Monoclinic Li5Co2Mn5O12 from first principles

The starting structure is Materials Project mp-765629.

Method
VASP relaxed the atoms and the lattice in PBE+U, with PBE PAW potentials (Li_sv, O, Mn_pv, Co), a 520 eV cutoff, Gaussian smearing of 0.05 eV, U = 3.9 eV on Mn d, U = 3.32 eV on Co d and 5×5×3 k-points along the computed cell's own vectors. r2SCAN was run once at that geometry, with no U, from the same starting spins. The spins are collinear and spin–orbit coupling is left out, so no moment has an orbital part. An atom's moment is the part within a sphere round it, so the atoms' moments needn't add up to the cell's. In a test, such moments on V to Ni lay typically 0.2 to 0.4 μB from measured ordered moments. In a test, a search of spin orders like the one below ended with antiparallel spins for three in four known antiferromagnets, and with parallel ones for seven in eight ferromagnets.

Computing times, on virtual CPUs of a shared Intel Xeon server
Method | k-points | Work | Runs | Total CPU time
PBE+U (VASP) | 5×5×3 | 1 cell of 24 atoms, relaxed | 10 | 12 h
r2SCAN (VASP) | 5×5×3 | 1 cell of 24 atoms, fixed geometry | 1 | 1.8 h
A total includes any relaxation, mostly from another method's geometry, and further runs for band edges, spin states, other properties or references, whose cells and meshes can differ.

The PBE+U formation energy is against the pure elements, each relaxed by the same method but with no U on Mn or Co. It includes the fitted corrections of Wang et al. (2021) that the Materials Project uses: −0.687 eV for each O, −1.668 eV for each Mn and −1.638 eV for each Co. In a test on known compounds, such values lay typically 0.05 eV per atom from measured enthalpies, and over 0.18 in one case of ten. It doesn't show whether the crystal is stable against other compounds.

Structure
The crystal is monoclinic, C2 (No. 5), with a = 5.205 Å, b = 8.998 Å, c = 9.865 Å, β = 100.5°. These and the sites are of the conventional cell, and the computed one has 24 atoms.

Element | Site | Position | Spin moment in PBE+U (μB) | Spin moment in r2SCAN (μB)
Li | 4c | 0.2492, 0.4196, 0.2586 | 0.00 | 0.00
Li | 4c | 0.2625, 0.0822, 0.2536 | 0.00 | 0.00
Li | 2b | 0, 0.0785, 1/2 | 0.00 | 0.00
O | 4c | 0.3427, 0.4009, 0.6203 | −0.02 | 0.04
O | 4c | 0.1137, 0.4264, 0.8853 | 0.06 | 0.11
O | 4c | 0.4141, 0.2423, 0.1285 | 0.00 | 0.07
O | 4c | 0.1073, 0.2605, 0.3781 | −0.03 | 0.05
O | 4c | 0.1089, 0.0981, 0.8653 | 0.06 | 0.13
O | 4c | 0.3803, 0.0711, 0.6133 | 0.02 | 0.09
Mn | 4c | 0.2367, 0.2453, 0.7436 | 3.99 | 3.84
Mn | 2a | 0, 0.9268, 0 | 4.48 | 4.32
Mn | 2b | 0, 0.4180, 1/2 | 3.34 | 3.12
Mn | 2a | 0, 0.5841, 0 | 3.94 | 3.82
Co | 2b | 0, 0.7439, 1/2 | 2.68 | 2.66
Co | 2a | 0, 0.2541, 0 | 2.70 | 2.66

Results
Property | Method and value
Net spin moment of the 24-atom cell | PBE+U gives 26.00 μB, r2SCAN gives 26.00 μB
Formation energy | PBE+U gives −1.993 eV/atom
Volume | PBE+U gives 9.46 Å³ per atom

In PBE+U the state given has parallel spins, and a gap at the computed k-points. Its spins started with sizes of 5 μB on Mn and 4 μB on Co. The crystal was first relaxed from a start with parallel spins, and two other patterns of signs were then tried at that geometry. The first state is the one given. The nearest other had antiparallel spins that don't cancel, with a net moment of 6.00 μB for this cell, and lay 36 meV per atom of Co or Mn above it. An order that wasn't tried may lie lower. The same was done from low starting moments on Co, which ended 33 meV per atom higher, with up to 1.0 μB on Co. The relaxation kept the symmetry of the atoms and their starting spins. Any distortions of under 0.02 Å were then averaged out.